Relaxed structures: PtNi3Ge2

In PtNi3Ge2, every Ni atom was replaced by Co, Pd or Ir. Each began in the structure of PtNi3Ge2, and the atoms and the lattice relaxed within its symmetry.

PtNi3Ge2 (P-6m2), unstable to distortion according to a learned potential, relaxed in PBEsol (VASP):
{"group": "P-6m2", "cell": {"a": 4.1, "c": 5.214}, "sites": [["Ge", "1a", 0, 0, 0], ["Ge", "1d", "1/3", "2/3", 0.5], ["Ni", "1c", "1/3", "2/3", 0], ["Ni", "2i", "2/3", "1/3", 0.2382], ["Pt", "1b", 0, 0, 0.5]]}

PtNi3Ge2 (P-6m2), unstable to distortion according to a learned potential, relaxed in N12 (VASP):
{"group": "P-6m2", "cell": {"a": 4.095, "c": 5.195}, "sites": [["Ge", "1a", 0, 0, 0], ["Ge", "1d", "1/3", "2/3", 0.5], ["Ni", "1c", "1/3", "2/3", 0], ["Ni", "2i", "2/3", "1/3", 0.2385], ["Pt", "1b", 0, 0, 0.5]]}

PtCo3Ge2 (P-6m2), spin-polarized, unstable to distortion according to a learned potential, relaxed in PBEsol (VASP):
{"group": "P-6m2", "cell": {"a": 4.076, "c": 5.172}, "sites": [["Co", "1c", "1/3", "2/3", 0], ["Co", "2i", "2/3", "1/3", 0.2361], ["Ge", "1a", 0, 0, 0], ["Ge", "1d", "1/3", "2/3", 0.5], ["Pt", "1b", 0, 0, 0.5]]}

PtCo3Ge2 (P-6m2), spin-polarized, unstable to distortion according to a learned potential, relaxed in N12 (VASP):
{"group": "P-6m2", "cell": {"a": 4.072, "c": 5.152}, "sites": [["Co", "1c", "1/3", "2/3", 0], ["Co", "2i", "2/3", "1/3", 0.2364], ["Ge", "1a", 0, 0, 0], ["Ge", "1d", "1/3", "2/3", 0.5], ["Pt", "1b", 0, 0, 0.5]]}

PtPd3Ge2 (P-6m2), unstable to distortion according to a learned potential, relaxed in PBEsol (VASP):
{"group": "P-6m2", "cell": {"a": 4.259, "c": 5.642}, "sites": [["Ge", "1a", 0, 0, 0], ["Ge", "1d", "1/3", "2/3", 0.5], ["Pd", "1c", "1/3", "2/3", 0], ["Pd", "2i", "2/3", "1/3", 0.2478], ["Pt", "1b", 0, 0, 0.5]]}

PtPd3Ge2 (P-6m2), unstable to distortion according to a learned potential, relaxed in N12 (VASP):
{"group": "P-6m2", "cell": {"a": 4.265, "c": 5.636}, "sites": [["Ge", "1a", 0, 0, 0], ["Ge", "1d", "1/3", "2/3", 0.5], ["Pd", "1c", "1/3", "2/3", 0], ["Pd", "2i", "2/3", "1/3", 0.2479], ["Pt", "1b", 0, 0, 0.5]]}

PtIr3Ge2 (P-6m2), unstable to distortion according to a learned potential, relaxed in PBEsol (VASP):
{"group": "P-6m2", "cell": {"a": 4.241, "c": 5.558}, "sites": [["Ge", "1a", 0, 0, 0], ["Ge", "1d", "1/3", "2/3", 0.5], ["Ir", "1c", "1/3", "2/3", 0], ["Ir", "2i", "2/3", "1/3", 0.2475], ["Pt", "1b", 0, 0, 0.5]]}

PtIr3Ge2 (P-6m2), unstable to distortion according to a learned potential, relaxed in N12 (VASP):
{"group": "P-6m2", "cell": {"a": 4.24, "c": 5.549}, "sites": [["Ge", "1a", 0, 0, 0], ["Ge", "1d", "1/3", "2/3", 0.5], ["Ir", "1c", "1/3", "2/3", 0], ["Ir", "2i", "2/3", "1/3", 0.2474], ["Pt", "1b", 0, 0, 0.5]]}

PtPd3Ge2 (P-6m2), held on the lattice of PtNi3Ge2, relaxed in r2SCAN (VASP):
{"group": "P-6m2", "cell": {"a": 4.106, "c": 5.26}, "sites": [["Ge", "1a", 0, 0, 0], ["Ge", "1d", "1/3", "2/3", 0.5], ["Pd", "1c", "1/3", "2/3", 0], ["Pd", "2i", "2/3", "1/3", 0.248], ["Pt", "1b", 0, 0, 0.5]]}

PtPd3Ge2 (P-6m2), held on the lattice of PtNi3Ge2, relaxed in PBEsol (VASP):
{"group": "P-6m2", "cell": {"a": 4.1, "c": 5.214}, "sites": [["Ge", "1a", 0, 0, 0], ["Ge", "1d", "1/3", "2/3", 0.5], ["Pd", "1c", "1/3", "2/3", 0], ["Pd", "2i", "2/3", "1/3", 0.2482], ["Pt", "1b", 0, 0, 0.5]]}

PtPd3Ge2 (P-6m2), held on the lattice of PtNi3Ge2, relaxed in N12 (VASP):
{"group": "P-6m2", "cell": {"a": 4.095, "c": 5.195}, "sites": [["Ge", "1a", 0, 0, 0], ["Ge", "1d", "1/3", "2/3", 0.5], ["Pd", "1c", "1/3", "2/3", 0], ["Pd", "2i", "2/3", "1/3", 0.2481], ["Pt", "1b", 0, 0, 0.5]]}
